NaK3ZrSe2S2 (Cmm2)

NaK3ZrSe2S2 was modelled from NaAg3ZrSe4 (P-43m) by replacing 50% of the Se by S in an ordered pattern, then replacing Ag by K.

Method
Structure relaxed by r2SCAN in the program VASP. Also run on that structure: the hybrid HSE06 (our DFT code) and the hybrid r2SCAN0+SOC (our DFT code). Relaxed separately: PBEsol (GPAW).

Computing times, on virtual CPUs of a shared AMD EPYC server
Method | k-points | One run
r2SCAN (VASP) | 4×4×4 | not given
PBEsol (GPAW) | 4×4×4 | not given
r2SCAN+SOC (our DFT code) | 4×4×4 | 1.8 min on 2 CPUs
HSE06 (our DFT code) | 3×3×3 | 67 s on 2 CPUs
r2SCAN0+SOC (our DFT code) | 3×3×3 | 5.8 min on 8 CPUs
One run is the wall time to compute the 9-atom cell from scratch, at fixed geometry with those k-points, plus any analysis of its bands, orbitals and charges, which differs between methods.

An atom moved by 2.2 Å as the cell relaxed, so its bonds may not be those that it was built with. The formation energy's elemental references include the S8 molecule. Optical values are for the mean permittivity over polarisations, from direct transitions, broadened by 0.1 eV or more, and lack excitons, local fields and phonons. They have a k-mesh of their own (6×6×6), which can leave them a few per cent off. For HSE06 and r2SCAN0+SOC they come from the transitions of r2SCAN, all moved by the difference between the direct gaps, which can jump by a few tenths of an eV where that gap changes its k-point or its bands. The onset of absorption is not the band gap. In tests on known crystals, it was typically 23% too low in PBEsol and 8% too low in r2SCAN, but 9% too high with the hybrid HSE06. In tests on transparent crystals, the index at 589 nm was typically 11% too high in PBEsol and 6% too high in r2SCAN, and 3 or 4% off with the hybrid HSE06. In tests on known crystals, the index and extinction at 193 nm were typically 0.1 off, and at times 0.6. A method whose gap is too narrow can find absorption in a crystal that is really transparent at that wavelength. r2SCAN0 is a global hybrid on r2SCAN. r2SCAN0 typically makes a semiconductor's gap 0.7 eV too wide.

Structure
The crystal is orthorhombic (Cmm2). Its primitive cell in POSCAR format:
NaK3ZrSe2S2
1.0
7.9238 0 0
0 7.7878 0.9741
0 0.9741 7.7878
Na S Se Zr K
1 2 2 1 3
Direct
0.7841 0 0
0.345 0.3458 0.3458
0.345 0.6542 0.6542
0.7074 0.7208 0.2792
0.7074 0.2792 0.7208
0.5213 0.5 0.5
0.0316 0.5 0.5
0.5291 0 0.5
0.5291 0.5 0

Properties
Property | r2SCAN | HSE06 | PBEsol | r2SCAN0+SOC
Band gap (eV) | 3.08 | 3.42 | 2.68 | 4.34
Formation energy (eV/atom) | −1.400 | n/a | −1.182 | n/a
Volume per atom (Å³) | 52.56 | n/a | 50.93 | n/a
Onset of strong absorption (10 per μm), in eV | 3.66 | 3.99 | 3.30 | 4.88
Reflectance at 589 nm (%) | 7.6 | 6.9 | 9.3 | 5.7
Refractive index at 589 nm | 1.76 | 1.72 | 1.87 | 1.62
Extinction coefficient at 193 nm | 1.01 | 0.95 | 0.73 | 0.82
Bulk modulus (GPa) | n/a | n/a | 8 | n/a

In r2SCAN the gap is direct; the valence edge is mainly Se p and S p.

Stability
At 0 K, PBEsol finds no imaginary vibration at the zone centre.